Relaxed structures: TlBr

One point defect at a time was put into TlBr: Tl vacancy; Tl interstitial; H interstitial. The perfect cell has 32 atoms. Its lattice was held, and the atoms relaxed.

A neutral Tl vacancy in TlBr (Fm-3m), 32-atom cell, relaxed in PBE:
{"group": "Im-3m", "cell": {"a": 13.549}, "sites": [["Br", "8c", 0.25, 0.25, 0.25], ["Br", "12d", 0, 0.25, 0.5], ["Br", "12e", 0, 0, 0.2561], ["Tl", "6b", 0, 0, 0.5], ["Tl", "24h", 0, 0.2455, 0.2455]]}

A neutral Tl interstitial in TlBr (Fm-3m), 32-atom cell, spin-polarized, relaxed in PBE:
{"group": "I-43m", "cell": {"a": 13.549}, "sites": [["Br", "8c", 0.1355, 0.1355, 0.8645], ["Br", "24g", 0.1243, 0.3732, 0.6268], ["Tl", "2a", 0, 0, 0], ["Tl", "8c", 0.1429, 0.1429, 0.1429], ["Tl", "24g", 0.1229, 0.1229, 0.6239]]}

A neutral H interstitial in TlBr (Fm-3m), 32-atom cell, spin-polarized, relaxed in PBE:
{"group": "I-43m", "cell": {"a": 13.549}, "sites": [["Br", "8c", 0.1285, 0.1285, 0.8715], ["Br", "24g", 0.1241, 0.1241, 0.3728], ["H", "2a", 0, 0, 0], ["Tl", "8c", 0.1231, 0.1231, 0.1231], ["Tl", "24g", 0.1234, 0.3742, 0.3742]]}
